Relaxed structures: YNiAl

Films of YNiAl with (10-10) faces were cut to different thicknesses. Each has the bulk's composition, and bare surfaces. Indices refer to the conventional cell of the ordered crystal (P-62m). The in-plane lattice was held at the bulk's, and all atoms relaxed.

YNiAl (P-62m), relaxed in PBE (VASP):
{"group": "P-62m", "cell": {"a": 6.961, "c": 3.918}, "sites": [["Al", "3g", 0, 0.2348, 0.5], ["Ni", "1a", 0, 0, 0], ["Ni", "2d", "1/3", "2/3", 0.5], ["Y", "3f", 0, 0.5841, 0]]}

The (10-10) surface of YNiAl (P-62m), 6.0 Å film, relaxed in PBE (VASP):
9
Lattice="3.9182 0 0 0 6.9613 0 0 0 18.0149" pbc="T T F"
Y 0 4.941 6.654
Ni 1.959 6.943 7.19
Al 1.959 2.593 7.616
Y 0 0.592 9.007
Ni 0 3.596 9.007
Al 1.959 5.145 9.007
Al 1.959 2.593 10.399
Ni 1.959 6.943 10.825
Y 0 4.941 11.361

The (10-10) surface of YNiAl (P-62m), 12.1 Å film, relaxed in PBE (VASP):
18
Lattice="3.9182 0 0 0 6.9613 0 0 0 24.0437" pbc="T T F"
Y 0 4.9 6.635
Ni 1.959 6.916 7.19
Al 1.959 2.59 7.6
Y 0 0.587 8.995
Ni 0 3.541 9.013
Al 1.959 5.128 9.007
Al 1.959 2.676 10.419
Ni 1.959 0.03 11.02
Y 0 4.957 11.502
Y 0 1.477 12.541
Ni 1.959 3.511 13.024
Al 1.959 6.157 13.625
Ni 0 0.061 15.03
Al 1.959 1.647 15.036
Y 0 4.068 15.049
Al 1.959 6.07 16.444
Ni 1.959 3.436 16.853
Y 0 1.42 17.409

The (10-10) surface of YNiAl (P-62m), 18.1 Å film, relaxed in PBE (VASP):
27
Lattice="3.9182 0 0 0 6.9613 0 0 0 30.0725" pbc="T T F"
Y 0 4.9 6.642
Ni 1.959 6.911 7.193
Al 1.959 2.591 7.6
Y 0 0.587 8.992
Ni 0 3.539 9.02
Al 1.959 5.127 9.012
Al 1.959 2.667 10.423
Ni 1.959 0.025 11.015
Y 0 4.953 11.519
Y 0 1.453 12.541
Ni 1.959 3.485 13.021
Al 1.959 6.154 13.62
Al 1.959 1.639 15.036
Y 0 4.075 15.036
Ni 0 6.96 15.036
Al 1.959 6.154 16.453
Ni 1.959 3.485 17.051
Y 0 1.453 17.531
Y 0 4.953 18.554
Ni 1.959 0.025 19.058
Al 1.959 2.667 19.649
Y 0 0.587 21.08
Ni 0 3.539 21.052
Al 1.959 5.127 21.061
Al 1.959 2.591 22.472
Ni 1.959 6.911 22.88
Y 0 4.9 23.431
